Relaxed structures: GeSi9

One point defect at a time was put into GeSi9: Ge-on-Si antisite (site 2 of 3); Ge vacancy. The perfect cell has 40 atoms. Its lattice was held, and the atoms relaxed.

A neutral Ge-on-Si antisite (site 2 of 3) in GeSi9 (I-4), 40-atom cell, relaxed in PBEsol (GPAW):
40
Lattice="0 8.6371 5.4629 8.6371 0 5.4629 8.6371 0 -5.4629" pbc="T T T"
Si 6.038 0.859 -2.732
Si 9.492 2.601 -2.732
Si 10.374 0.904 -1.367
Si 8.632 4.321 -1.371
Si 5.201 2.565 -1.344
Ge 8.631 0.001 0.008
Si 3.456 1.724 -0.009
Si 12.093 1.726 0.009
Si 6.919 3.455 0.001
Si 10.354 5.176 -0.008
Si 4.346 0.015 1.34
Si 2.564 3.434 1.345
Si 11.208 3.448 1.345
Si 6.068 5.191 1.344
Si 12.955 0 1.367
Si 16.394 1.748 1.39
Si 7.762 1.757 1.398
Si 9.488 6.871 1.367
Si 6.038 0.873 2.732
Si 9.505 2.602 2.732
Ge 4.314 4.318 2.733
Ge 12.965 4.318 2.732
Si 7.772 6.027 2.73
Ge 11.238 7.773 2.732
Si 10.389 0.876 4.069
Si 5.193 2.57 4.126
Si 8.64 4.316 4.1
Si 12.093 6.043 4.149
Si 3.441 6.071 4.123
Si 6.893 7.756 4.064
Si 15.515 7.763 4.064
Ge 8.629 0.001 5.453
Si 6.919 3.455 5.464
Si 10.355 5.174 5.473
Si 5.19 6.918 5.453
Si 13.825 6.918 5.47
Si 6.073 5.199 6.799
Si 9.516 6.886 6.857
Si 7.772 6.041 8.192
Si 11.237 7.774 8.195

A neutral Ge vacancy in GeSi9 (I-4), 40-atom cell, relaxed in PBEsol (GPAW):
{"group": "I-4", "cell": {"a": 12.215, "c": 10.926}, "sites": [["Ge", "2b", 0, 0, 0.5], ["Ge", "2c", 0, 0.5, 0.25], ["Ge", "2d", 0, 0.5, 0.75], ["Si", "8g", 0.0455, 0.1353, 0.9026], ["Si", "8g", 0.0491, 0.6514, 0.1201], ["Si", "8g", 0.0505, 0.1508, 0.3681], ["Si", "8g", 0.0505, 0.6564, 0.6277], ["Si", "8g", 0.0964, 0.804, 0.7615], ["Si", "8g", 0.0981, 0.8066, 0.2378], ["Si", "8g", 0.0991, 0.2978, 0.4996], ["Si", "8g", 0.1048, 0.2992, 0.0003], ["Si", "8g", 0.2457, 0.2466, 0.6302]]}
